Computed properties of YTiN2 (R-3m)

The starting structure is a calculated one from the Alexandria database (agm002290959).

How was it computed?
Structure relaxed by r2SCAN in our DFT code. Relaxed separately: the hybrid HSE06 (our DFT code).

Computing times, on virtual CPUs of a shared AMD EPYC server
Method | k-points | One run
r2SCAN (our DFT code) | 15×15×15 | 55 s on 1 CPU
r2SCAN-L (VASP) | 15×15×15 | not given
r2SCAN+SOC (our DFT code) | 15×15×15 | 1.7 min on 1 CPU
HSE03 (our DFT code) | 12×12×12 | 26 s on 6 CPUs
HSE06 (our DFT code) | 12×12×12 | 36 s on 6 CPUs
PBEsol+DMFT (w2dynamics) | 16×16×16 | not given
One run is the wall time to compute the 4-atom cell from scratch, at fixed geometry with those k-points, plus any analysis of its bands, orbitals and charges, which differs between methods. DMFT's k-points and times are for primitive cells, which can have fewer atoms, and one run covers its bands and all the iterations of its loop.

The plasma energy is the unscreened one, from the bands' slopes on the Fermi surface, which was sampled on a fine grid of its own, and not on the k-mesh. It is not the plasmon's energy, which is shifted by transitions between bands. Among metals that have been measured, Drude fits to optical data mostly come within 10% of such values for simple and noble metals. They are up to about 40% lower for transition metals and their compounds, and lower still for strongly correlated ones. The mean over directions is a root mean square. The resistivity is only the part that phonons cause in a perfect, ordered crystal, by the Boltzmann equation with harmonic phonons and no thermal expansion. In tests, half of 74 compounds measured 1.1 to 2 times r2SCAN's value, or 1.2 to 2.1 times PBEsol's, in part from their defects. A quarter measured more, carbides often several times as much, and a few about a third less than was computed. The mean over directions is the inverse of the mean conductivity, and is near a polycrystal's value. HSE06 tends to make a metal's bands too wide and its moments too large, so a GGA is often nearer to measurement.

Where are the atoms?
The crystal is trigonal (R-3m). Its primitive cell in extended XYZ format, in Å:
4
Lattice="-3.196 0 0 1.598 -2.7678 0 1.598 0.9226 5.3021" pbc="T T T"
N 0 0 3.807
N 0 -1.845 1.495
Ti 1.598 -0.923 2.651
Y 0 0 0

What does the calculation predict?
Property | r2SCAN | HSE06
Formation energy (eV/atom) | −1.845 | −1.719
Volume per atom (Å³) | 11.73 | 11.54
Resistivity from phonons at 300 K (mean over directions), in μΩ cm | 20.9 | n/a
Drude plasma energy (mean over directions), in eV | 5.31 | n/a

It has no band gap in r2SCAN, and the states at the Fermi level are mainly Ti d. It has none in HSE03 or HSE06 either. Dynamical mean-field theory (PBEsol+DMFT in w2dynamics; U = 4.6 eV and J = 0.57 eV on Ti d; a static U of 6 eV on N p) describes the paramagnet at 600 K. Such results depend on U and J, and some true Mott insulators stay metals. The paramagnet is a Fermi liquid. It has a mass enhancement of 1.1 and no large unscreened d moment.

What is known of its stability?
At 0 K, r2SCAN finds no imaginary vibration in a supercell of 500 atoms.